Relaxed structures: PbTiO3

In strained PbTiO3, one O atom in 24 (2-fold site) was replaced by N, P or Cl. All runs used one cell of 40 atoms, in which the atoms and the lattice normal to the strained plane relaxed.

PbTiO3 (Cmm2), under -2.4% of biaxial strain in the (110) plane, relaxed in PBE:
{"group": "Cmm2", "cell": {"a": 5.296, "b": 5.495, "c": 4.637}, "sites": [["O", "2a", 0, 0, 0.5076], ["O", "4c", 0.25, 0.25, 0.0224], ["Pb", "2b", 0, 0.5, 0.6774], ["Ti", "2a", 0, 0, 0.1302]]}

N substituting for O (2-fold site) in PbTiO3 (Cmm2), under -2.4% of biaxial strain in the (110) plane, 1 in 24, spin-polarized, relaxed in PBE:
{"group": "C2", "cell": {"a": 15.238, "b": 9.275, "c": 10.593, "beta": 133.73}, "sites": [["N", "2a", 0, 0.107, 0], ["O", "2a", 0, 0.6175, 0], ["O", "2b", 0, 0.1116, 0.5], ["O", "2b", 0, 0.6114, 0.5], ["O", "4c", 0.0004, 0.1092, 0.2471], ["O", "4c", 0.001, 0.6166, 0.7507], ["O", "4c", 0.1247, 0.3708, 0.752], ["O", "4c", 0.1257, 0.3765, 0.2509], ["O", "4c", 0.1276, 0.8719, 0.7524], ["O", "4c", 0.1314, 0.8633, 0.2598], ["O", "4c", 0.2491, 0.6168, 0.4984], ["O", "4c", 0.2493, 0.1147, 0.0003], ["O", "4c", 0.2495, 0.1165, 0.7508], ["O", "4c", 0.25, 0.1106, 0.2504], ["Pb", "4c", 0.1227, 0.2875, 0.0023], ["Pb", "4c", 0.1248, 0.787, 0.4998], ["Pb", "4c", 0.1254, 0.287, 0.4996], ["Pb", "4c", 0.126, 0.7893, 0.0002], ["Ti", "4c", 0.1247, 0.5595, 0.7506], ["Ti", "4c", 0.1248, 0.5653, 0.2493], ["Ti", "4c", 0.1258, 0.0605, 0.7514], ["Ti", "4c", 0.1286, 0.0534, 0.2549]]}

P substituting for O (2-fold site) in PbTiO3 (Cmm2), under -2.4% of biaxial strain in the (110) plane, 1 in 24, spin-polarized, relaxed in PBE:
{"group": "C2", "cell": {"a": 15.064, "b": 9.275, "c": 10.597, "beta": 131.62}, "sites": [["O", "2a", 0, 0.6327, 0], ["O", "2b", 0, 0.1098, 0.5], ["O", "2b", 0, 0.6067, 0.5], ["O", "4c", 0.0065, 0.625, 0.7574], ["O", "4c", 0.013, 0.0998, 0.263], ["O", "4c", 0.1185, 0.3859, 0.2377], ["O", "4c", 0.1226, 0.3705, 0.7498], ["O", "4c", 0.1276, 0.873, 0.7511], ["O", "4c", 0.1512, 0.8539, 0.2851], ["O", "4c", 0.2386, 0.6142, 0.482], ["O", "4c", 0.24, 0.6161, 0.7322], ["O", "4c", 0.242, 0.1073, 0.9997], ["O", "4c", 0.2488, 0.1195, 0.7548], ["P", "2a", 0, 0.0832, 0], ["Pb", "4c", 0.1165, 0.786, 0.4939], ["Pb", "4c", 0.1201, 0.2839, 0.4957], ["Pb", "4c", 0.1324, 0.298, 0.0186], ["Pb", "4c", 0.133, 0.7934, 0.0066], ["Ti", "4c", 0.1207, 0.5737, 0.2403], ["Ti", "4c", 0.1233, 0.0618, 0.7532], ["Ti", "4c", 0.1254, 0.5596, 0.7511], ["Ti", "4c", 0.1518, 0.0423, 0.2946]]}

Cl substituting for O (2-fold site) in PbTiO3 (Cmm2), under -2.4% of biaxial strain in the (110) plane, 1 in 24, spin-polarized, relaxed in PBE:
{"group": "C2", "cell": {"a": 15.045, "b": 9.275, "c": 10.596, "beta": 131.61}, "sites": [["Cl", "2a", 0, 0.0783, 0], ["O", "2a", 0, 0.6115, 0], ["O", "2b", 0, 0.106, 0.5], ["O", "2b", 0, 0.6005, 0.5], ["O", "4c", 0.0063, 0.6193, 0.7576], ["O", "4c", 0.0127, 0.1126, 0.2675], ["O", "4c", 0.1246, 0.3709, 0.2488], ["O", "4c", 0.1298, 0.3704, 0.7587], ["O", "4c", 0.1311, 0.873, 0.7603], ["O", "4c", 0.1483, 0.8692, 0.2873], ["O", "4c", 0.2361, 0.6146, 0.4792], ["O", "4c", 0.2446, 0.1147, 0.9999], ["O", "4c", 0.2454, 0.6235, 0.739], ["O", "4c", 0.2496, 0.6157, 0.2459], ["Pb", "4c", 0.1161, 0.7865, 0.4904], ["Pb", "4c", 0.1236, 0.2875, 0.502], ["Pb", "4c", 0.1311, 0.7818, 0.0065], ["Pb", "4c", 0.1428, 0.3012, 0.0181], ["Ti", "4c", 0.1199, 0.5594, 0.2401], ["Ti", "4c", 0.121, 0.0635, 0.7484], ["Ti", "4c", 0.1258, 0.5604, 0.7494], ["Ti", "4c", 0.1494, 0.0575, 0.2971]]}
